Relaxed structures: Ba2Mn3As2O2

Films of Ba2Mn3As2O2 with (100) faces were cut to different thicknesses. Each has the bulk's composition, and bare surfaces. The in-plane lattice was held at the bulk's, and all atoms relaxed.

Ba2Mn3As2O2 (I4/mmm), spin-polarized, not the ground state, relaxed in PBEsol:
{"group": "I4/mmm", "cell": {"a": 3.912, "c": 20.378}, "sites": [["As", "4e", 0, 0, 0.1833], ["Ba", "4e", 0, 0, 0.4067], ["Mn", "2a", 0, 0, 0], ["Mn", "4d", 0, 0.5, 0.25], ["O", "4c", 0, 0.5, 0]]}

Ba2Mn3As2O2 (I4/mmm), spin-polarized, not the ground state, relaxed in r2SCAN (doubtful):
{"group": "I4/mmm", "cell": {"a": 4.24, "c": 20.107}, "sites": [["As", "4e", 0, 0, 0.1733], ["Ba", "4e", 0, 0, 0.4112], ["Mn", "2a", 0, 0, 0], ["Mn", "4d", 0, 0.5, 0.25], ["O", "4c", 0, 0.5, 0]]}

The (100) surface of Ba2Mn3As2O2 (I4/mmm), 3.9 Å film, spin-polarized, not the ground state, relaxed in PBEsol:
18
Lattice="20.3757 0.0001 0 0 3.9123 0 0 0 14.9568" pbc="T T F"
O 0 0 5.937
Ba 1.779 1.956 6.117
Ba 18.596 1.956 6.117
Mn 5.47 0 6.732
Mn 14.906 0 6.732
As 6.767 1.956 6.852
Mn 10.188 1.956 6.941
As 13.609 1.956 6.852
O 10.188 0 6.995
Mn 0 0 8.016
O 0 1.956 7.962
As 3.421 0 8.105
As 16.954 0 8.105
Mn 4.718 1.956 8.225
Mn 15.658 1.956 8.225
Ba 8.409 0 8.84
Ba 11.967 0 8.84
O 10.188 1.956 9.02

The (100) surface of Ba2Mn3As2O2 (I4/mmm), 5.9 Å film, spin-polarized, not the ground state, relaxed in PBEsol:
27
Lattice="20.3757 0.0001 0 0 3.9123 0 0 0 16.9134" pbc="T T F"
O 10.188 0 6.439
Ba 1.805 1.956 6.432
Ba 18.571 1.956 6.432
O 0 0 6.504
As 6.265 1.956 6.537
Mn 10.188 1.956 6.452
As 14.111 1.956 6.537
Mn 5.095 0 6.925
Mn 15.281 0 6.925
Mn 0 0 8.457
As 3.3 0 8.457
Ba 8.308 0 8.457
Ba 12.068 0 8.457
As 17.076 0 8.457
O 0 1.956 8.457
Mn 4.808 1.956 8.457
O 10.188 1.956 8.457
Mn 15.567 1.956 8.457
Mn 5.095 0 9.988
Mn 15.281 0 9.988
O 0 0 10.41
As 6.265 1.956 10.376
As 14.111 1.956 10.376
O 10.188 0 10.475
Ba 1.805 1.956 10.482
Mn 10.188 1.956 10.461
Ba 18.571 1.956 10.482

The (100) surface of Ba2Mn3As2O2 (I4/mmm), 5.9 Å film, spin-polarized, not the ground state, relaxed in r2SCAN:
27
Lattice="20.1064 0.0001 0 0 4.2397 0 0 0 16.9134" pbc="T T F"
O 0 0 6.447
Ba 1.757 2.12 6.398
Mn 10.053 2.12 6.415
Ba 18.349 2.12 6.398
O 10.053 0 6.465
As 6.081 2.12 6.473
As 14.026 2.12 6.473
Mn 5.132 0 6.985
Mn 14.974 0 6.985
Mn 0 0 8.457
As 3.145 0 8.457
Ba 8.259 0 8.457
Ba 11.848 0 8.457
As 16.962 0 8.457
O 0 2.12 8.457
Mn 4.659 2.12 8.457
O 10.053 2.12 8.457
Mn 15.448 2.12 8.457
Mn 5.132 0 9.928
Mn 14.974 0 9.928
O 10.053 0 10.449
As 6.081 2.12 10.44
As 14.026 2.12 10.44
O 0 0 10.467
Ba 1.757 2.12 10.515
Mn 10.053 2.12 10.498
Ba 18.349 2.12 10.515

The (100) surface of Ba2Mn3As2O2 (I4/mmm), 7.8 Å film, spin-polarized, not the ground state, relaxed in PBEsol:
36
Lattice="20.3757 0.0001 0 0 3.9123 0 0 0 18.8701" pbc="T T F"
O 10.188 0 5.922
Mn 10.188 1.956 5.909
As 5.906 1.956 6.409
As 14.47 1.956 6.409
Ba 1.796 1.956 6.844
Ba 18.58 1.956 6.844
O 0 0 6.91
Mn 4.84 0 6.965
Mn 15.536 0 6.965
Ba 8.302 0 7.834
Ba 12.073 0 7.834
O 10.188 1.956 8.052
Mn 4.875 1.956 8.625
Mn 15.5 1.956 8.625
As 3.424 0 8.842
As 16.952 0 8.842
O 0 1.956 8.831
Mn 0 0 8.879
O 10.188 0 10.039
As 6.764 1.956 10.028
Mn 10.188 1.956 9.991
As 13.612 1.956 10.028
Mn 5.313 0 10.245
Mn 15.063 0 10.245
O 0 0 10.818
Ba 1.886 1.956 11.037
Ba 18.49 1.956 11.037
Mn 5.348 1.956 11.905
Mn 15.027 1.956 11.905
Ba 8.392 0 12.026
Ba 11.984 0 12.026
O 10.188 1.956 11.961
As 4.282 0 12.461
As 16.094 0 12.461
O 0 1.956 12.948
Mn 0 0 12.961
